Relaxed structures: WGeSi

In WGeSi, one Si atom in 12 (site 2 of 3) was replaced by Ni, Ga or As. All runs used one cell of 36 atoms, in which the atoms and the lattice relaxed.

WGeSi (Fmm2), relaxed in r2SCAN:
{"group": "Fmm2", "cell": {"a": 4.619, "b": 4.621, "c": 24.01}, "sites": [["Ge", "4a", 0, 0, 0.2186], ["Ge", "4a", 0, 0, 0.4464], ["Ge", "4a", 0, 0, 0.78], ["Si", "4a", 0, 0, 0.1096], ["Si", "4a", 0, 0, 0.5557], ["Si", "4a", 0, 0, 0.8887], ["W", "4a", 0, 0, 0.0021], ["W", "4a", 0, 0, 0.3357], ["W", "4a", 0, 0, 0.6634]]}

WGeSi (started in Fmm2), relaxed in PBEsol (doubtful: it relaxed to a cell whose proportions differ from the given one's by over 8%):
{"group": "Cm", "cell": {"a": 4.6, "b": 4.6, "c": 12.239, "beta": 100.81}, "sites": [["Ge", "2a", 0.219, 0, 0.4378], ["Ge", "2a", 0.2797, 0.5, 0.5595], ["Ge", "2a", 0.4461, 0, 0.8923], ["Si", "2a", 0.0559, 0.5, 0.1116], ["Si", "2a", 0.1094, 0, 0.219], ["Si", "2a", 0.3888, 0.5, 0.7776], ["W", "2a", 0.0021, 0, 0.0042], ["W", "2a", 0.1633, 0.5, 0.3268], ["W", "2a", 0.3357, 0, 0.6713]]}

WGeSi (Fmm2), relaxed in HSE06:
{"group": "Fmm2", "cell": {"a": 4.609, "b": 4.611, "c": 23.969}, "sites": [["Ge", "4a", 0, 0, 0.2187], ["Ge", "4a", 0, 0, 0.4464], ["Ge", "4a", 0, 0, 0.7799], ["Si", "4a", 0, 0, 0.1098], ["Si", "4a", 0, 0, 0.5555], ["Si", "4a", 0, 0, 0.8885], ["W", "4a", 0, 0, 0.002], ["W", "4a", 0, 0, 0.3355], ["W", "4a", 0, 0, 0.6635]]}

Ni substituting for Si (site 2 of 3) in WGeSi (Fmm2), 1 in 12, relaxed in r2SCAN:
36
Lattice="-6.5124 0.0001 -0.0003 -0.0001 6.5124 -0.0003 -1.6286 1.6287 -12.0721" pbc="T T T"
Ge -6.572 3.316 -10.727
Ge -3.197 3.317 -10.726
Ge -6.573 6.453 -10.726
Ge -3.197 6.453 -10.727
Ni -1.628 4.884 -9.46
Si -4.885 1.629 -9.421
Si -1.629 1.629 -9.379
Si -4.885 4.885 -9.379
W -6.474 3.218 -8.085
W -3.296 3.218 -8.084
W -6.474 6.552 -8.084
W -3.295 6.551 -8.085
Ge -1.629 4.885 -6.947
Ge -1.628 1.629 -6.755
Ge -4.885 4.885 -6.755
Ge -4.885 1.628 -6.719
Ge -6.527 3.271 -5.292
Ge -3.243 3.271 -5.292
Ge -6.527 6.499 -5.293
Ge -3.243 6.499 -5.292
W -4.883 1.627 -3.936
W -1.629 1.627 -3.939
W -4.883 4.886 -3.939
W -1.629 4.885 -3.938
Si -6.51 3.254 -2.65
Si -3.258 3.254 -2.644
Si -6.51 6.515 -2.644
Si -3.258 6.514 -2.644
Si -4.875 1.618 -1.331
Si -1.638 1.619 -1.332
Si -4.875 4.895 -1.333
Si -1.639 4.895 -1.336
W -6.513 3.257 -0.102
W -3.256 3.257 -0.058
W -6.513 6.513 -0.058
W -3.255 6.511 -0.052

Ni substituting for Si (site 2 of 3) in WGeSi (Fmm2), 1 in 12, relaxed in PBEsol (doubtful: it relaxed to a cell whose proportions differ from the given one's by over 8%):
36
Lattice="-6.4863 0.0002 -0.0002 -0.0002 6.4863 -0.0002 -1.622 1.622 -12.0782" pbc="T T T"
Ge -6.548 3.305 -10.727
Ge -3.182 3.305 -10.727
Ge -6.548 6.425 -10.727
Ge -3.182 6.425 -10.728
Ni -1.622 4.865 -9.462
Si -4.865 1.622 -9.431
Si -1.622 1.622 -9.385
Si -4.865 4.865 -9.385
W -6.448 3.205 -8.088
W -3.283 3.205 -8.087
W -6.448 6.526 -8.088
W -3.282 6.525 -8.088
Ge -1.622 4.865 -6.946
Ge -1.622 1.622 -6.754
Ge -4.865 4.865 -6.755
Ge -4.865 1.622 -6.718
Ge -6.501 3.258 -5.301
Ge -3.229 3.258 -5.301
Ge -6.502 6.472 -5.301
Ge -3.229 6.472 -5.301
W -4.864 1.621 -3.94
W -1.623 1.62 -3.942
W -4.864 4.866 -3.943
W -1.623 4.866 -3.941
Si -6.484 3.241 -2.653
Si -3.246 3.24 -2.646
Si -6.484 6.489 -2.646
Si -3.245 6.488 -2.647
Si -4.855 1.612 -1.333
Si -1.632 1.612 -1.334
Si -4.855 4.875 -1.334
Si -1.632 4.875 -1.337
W -6.487 3.244 -0.099
W -3.243 3.244 -0.057
W -6.487 6.487 -0.057
W -3.242 6.485 -0.051

Ni substituting for Si (site 2 of 3) in WGeSi (Fmm2), 1 in 12, relaxed in HSE06:
36
Lattice="-6.4938 0.0001 -0.0003 -0.0001 6.4938 -0.0003 -1.624 1.624 -12.0643" pbc="T T T"
Ge -6.56 3.313 -10.718
Ge -3.181 3.313 -10.717
Ge -6.56 6.428 -10.718
Ge -3.182 6.429 -10.718
Si -4.871 1.624 -9.418
Si -1.624 1.624 -9.372
Si -4.871 4.871 -9.372
Ni -1.624 4.871 -9.446
W -6.454 3.207 -8.076
W -3.288 3.207 -8.075
W -6.454 6.535 -8.075
W -3.287 6.534 -8.076
Ge -1.624 4.871 -6.939
Ge -4.871 1.624 -6.709
Ge -1.624 1.624 -6.746
Ge -4.871 4.871 -6.746
Ge -6.51 3.263 -5.292
Ge -3.232 3.263 -5.292
Ge -6.51 6.479 -5.292
Ge -3.232 6.479 -5.293
W -4.869 1.622 -3.936
W -1.625 1.622 -3.94
W -4.869 4.872 -3.94
W -1.625 4.872 -3.94
Si -6.492 3.245 -2.654
Si -3.249 3.245 -2.646
Si -6.492 6.496 -2.646
Si -3.249 6.495 -2.647
Si -4.86 1.613 -1.329
Si -1.635 1.613 -1.33
Si -4.86 4.882 -1.33
Si -1.635 4.882 -1.333
W -6.495 3.248 -0.114
W -3.247 3.248 -0.056
W -6.495 6.494 -0.056
W -3.246 6.493 -0.053

Ga substituting for Si (site 2 of 3) in WGeSi (Fmm2), 1 in 12, relaxed in r2SCAN:
36
Lattice="-6.5354 0.0003 0.0004 -0.0003 6.5354 0.0004 -1.6332 1.6332 -12.0497" pbc="T T T"
Ge -6.535 3.267 -10.755
Ge -3.267 3.267 -10.755
Ge -6.535 6.535 -10.754
Ge -3.268 6.535 -10.755
Si -4.901 1.633 -9.365
Si -1.633 1.633 -9.355
Si -4.901 4.901 -9.354
Ga -1.633 4.901 -9.409
W -6.511 3.243 -8.064
W -3.291 3.243 -8.064
W -6.511 6.559 -8.064
W -3.291 6.559 -8.064
Ge -1.634 4.901 -6.784
Ge -4.901 1.634 -6.732
Ge -1.634 1.634 -6.74
Ge -4.901 4.901 -6.74
Ge -6.537 3.27 -5.272
Ge -3.265 3.269 -5.272
Ge -6.537 6.533 -5.271
Ge -3.265 6.533 -5.273
W -4.901 1.633 -3.931
W -1.635 1.633 -3.932
W -4.901 4.903 -3.931
W -1.635 4.903 -3.941
Si -6.534 3.267 -2.646
Si -3.269 3.267 -2.64
Si -6.535 6.537 -2.639
Si -3.27 6.537 -2.642
Si -4.902 1.634 -1.343
Si -1.633 1.634 -1.345
Si -4.901 4.901 -1.344
Si -1.633 4.901 -1.346
W -6.536 3.268 -0.091
W -3.267 3.268 -0.055
W -6.536 6.535 -0.055
W -3.267 6.535 -0.056

Ga substituting for Si (site 2 of 3) in WGeSi (Fmm2), 1 in 12, relaxed in PBEsol (doubtful: it relaxed to a cell whose proportions differ from the given one's by over 8%):
36
Lattice="-6.5091 0 0.0005 0 6.5091 0.0005 -1.6263 1.6264 -12.0568" pbc="T T T"
Ge -6.509 3.254 -10.757
Ge -3.253 3.254 -10.757
Ge -6.509 6.508 -10.757
Ge -3.254 6.508 -10.757
Si -4.881 1.626 -9.374
Si -1.626 1.626 -9.362
Si -4.881 4.881 -9.361
Ga -1.626 4.881 -9.412
W -6.485 3.231 -8.068
W -3.277 3.231 -8.069
W -6.485 6.532 -8.068
W -3.277 6.532 -8.068
Ge -1.627 4.881 -6.782
Ge -4.881 1.627 -6.731
Ge -1.627 1.627 -6.74
Ge -4.881 4.882 -6.739
Ge -6.511 3.256 -5.282
Ge -3.252 3.256 -5.281
Ge -6.511 6.507 -5.281
Ge -3.252 6.506 -5.283
W -4.881 1.626 -3.935
W -1.628 1.626 -3.936
W -4.881 4.883 -3.935
W -1.628 4.883 -3.944
Si -6.508 3.254 -2.648
Si -3.256 3.254 -2.641
Si -6.508 6.511 -2.641
Si -3.256 6.511 -2.643
Si -4.882 1.627 -1.345
Si -1.627 1.627 -1.347
Si -4.882 4.881 -1.346
Si -1.626 4.881 -1.348
W -6.509 3.255 -0.09
W -3.254 3.255 -0.054
W -6.51 6.508 -0.053
W -3.254 6.509 -0.057

Ga substituting for Si (site 2 of 3) in WGeSi (Fmm2), 1 in 12, relaxed in HSE06:
36
Lattice="-6.5194 0.0012 0.0004 -0.0012 6.5194 0.0004 -1.6294 1.6294 -12.035" pbc="T T T"
Ge -6.519 3.26 -10.741
Ge -3.26 3.259 -10.741
Ge -6.52 6.52 -10.741
Ge -3.261 6.52 -10.742
Si -4.889 1.63 -9.351
Ga -1.63 4.889 -9.395
Si -1.629 1.629 -9.341
Si -4.89 4.89 -9.341
W -6.496 3.237 -8.051
W -3.283 3.236 -8.052
W -6.496 6.544 -8.051
W -3.284 6.543 -8.051
Ge -1.63 4.89 -6.773
Ge -4.89 1.63 -6.722
Ge -1.63 1.63 -6.729
Ge -4.89 4.89 -6.729
Ge -6.522 3.262 -5.27
Ge -3.258 3.262 -5.269
Ge -6.522 6.518 -5.269
Ge -3.258 6.518 -5.271
W -4.889 1.63 -3.929
W -1.631 1.629 -3.93
W -4.889 4.891 -3.929
W -1.632 4.891 -3.94
Si -6.519 3.26 -2.646
Si -3.262 3.259 -2.64
Si -6.52 6.522 -2.64
Si -3.263 6.522 -2.642
Si -4.89 1.631 -1.339
Si -1.629 1.63 -1.341
Si -4.891 4.889 -1.34
Si -1.629 4.889 -1.342
W -6.52 3.261 -0.092
W -3.26 3.261 -0.055
W -6.521 6.52 -0.054
W -3.26 6.519 -0.056

As substituting for Si (site 2 of 3) in WGeSi (Fmm2), 1 in 12, relaxed in r2SCAN:
36
Lattice="-6.5478 0.0001 0.0008 -0.0001 6.5478 0.0008 -1.6355 1.6355 -12.0349" pbc="T T T"
Ge -6.515 3.241 -10.77
Ge -3.304 3.241 -10.771
Ge -6.515 6.578 -10.77
Ge -3.305 6.579 -10.77
Si -1.636 1.635 -9.352
Si -4.909 4.91 -9.351
Si -4.909 1.636 -9.336
As -1.636 4.909 -9.35
W -6.543 3.269 -8.079
W -3.278 3.268 -8.079
W -6.542 6.551 -8.078
W -3.276 6.55 -8.079
Ge -4.91 1.637 -6.721
Ge -1.636 1.637 -6.734
Ge -4.91 4.91 -6.733
Ge -1.637 4.911 -6.675
Ge -6.543 3.27 -5.249
Ge -3.276 3.27 -5.25
Ge -6.543 6.55 -5.249
Ge -3.277 6.55 -5.25
W -4.911 1.637 -3.927
W -1.637 1.636 -3.93
W -4.91 4.911 -3.929
W -1.637 4.911 -3.926
Si -6.548 3.274 -2.637
Si -3.274 3.274 -2.638
Si -6.548 6.548 -2.637
Si -3.274 6.548 -2.639
Si -4.916 1.642 -1.348
Si -1.631 1.642 -1.349
Si -4.916 4.905 -1.349
Si -1.631 4.905 -1.346
W -6.548 3.274 -0.062
W -3.274 6.548 -0.066
W -3.274 3.273 -0.05
W -6.547 6.548 -0.049

As substituting for Si (site 2 of 3) in WGeSi (Fmm2), 1 in 12, relaxed in PBEsol (doubtful: it relaxed to a cell whose proportions differ from the given one's by over 8%):
36
Lattice="-6.5172 -0.0003 0.0007 0.0003 6.5172 0.0007 -1.628 1.628 -12.0547" pbc="T T T"
Ge -6.487 3.228 -10.78
Ge -3.287 3.228 -10.781
Ge -6.487 6.546 -10.78
Ge -3.287 6.546 -10.78
Si -4.887 1.628 -9.354
Si -1.628 1.628 -9.37
Si -4.886 4.887 -9.369
As -1.628 4.887 -9.369
W -6.512 3.254 -8.091
W -3.262 3.253 -8.091
W -6.511 6.521 -8.09
W -3.261 6.52 -8.091
Ge -4.887 1.629 -6.728
Ge -1.629 1.629 -6.738
Ge -4.887 4.887 -6.737
Ge -1.629 4.888 -6.688
Ge -6.513 3.254 -5.268
Ge -3.261 3.255 -5.268
Ge -6.513 6.519 -5.268
Ge -3.261 6.52 -5.268
W -4.888 1.629 -3.934
W -1.629 1.629 -3.936
W -4.887 4.887 -3.935
W -1.629 4.888 -3.935
Si -6.517 3.258 -2.639
Si -3.258 3.259 -2.641
Si -6.517 6.517 -2.64
Si -3.258 6.517 -2.642
Si -4.892 1.634 -1.353
Si -1.624 1.633 -1.354
Si -4.892 4.883 -1.354
Si -1.624 4.883 -1.352
W -6.517 3.259 -0.061
W -3.258 6.517 -0.066
W -3.259 3.258 -0.05
W -6.517 6.517 -0.049

As substituting for Si (site 2 of 3) in WGeSi (Fmm2), 1 in 12, relaxed in HSE06:
36
Lattice="-6.5304 0.0001 0.0009 -0.0001 6.5304 0.0009 -1.6309 1.6309 -12.0162" pbc="T T T"
Ge -6.499 3.233 -10.751
Ge -3.294 3.234 -10.752
Ge -6.499 6.559 -10.751
Ge -3.295 6.56 -10.751
Si -4.896 1.631 -9.32
Si -1.631 1.631 -9.338
Si -4.896 4.896 -9.337
As -1.631 4.896 -9.336
W -6.527 3.262 -8.066
W -3.267 3.261 -8.066
W -6.526 6.533 -8.065
W -3.266 6.531 -8.065
Ge -4.897 1.632 -6.707
Ge -1.632 1.632 -6.72
Ge -4.897 4.897 -6.719
Ge -1.632 4.897 -6.665
Ge -6.526 3.261 -5.245
Ge -3.268 3.261 -5.245
Ge -6.526 6.533 -5.245
Ge -3.268 6.533 -5.245
W -4.898 1.633 -3.924
W -1.632 1.632 -3.927
W -4.897 4.898 -3.926
W -1.632 4.897 -3.922
Si -6.531 3.265 -2.636
Si -3.265 3.265 -2.637
Si -6.53 6.53 -2.636
Si -3.265 6.53 -2.638
Si -4.903 1.638 -1.343
Si -1.627 1.638 -1.344
Si -4.903 4.892 -1.343
Si -1.627 4.892 -1.341
W -6.531 3.266 -0.058
W -3.265 6.53 -0.064
W -3.266 3.265 -0.048
W -6.53 6.531 -0.047
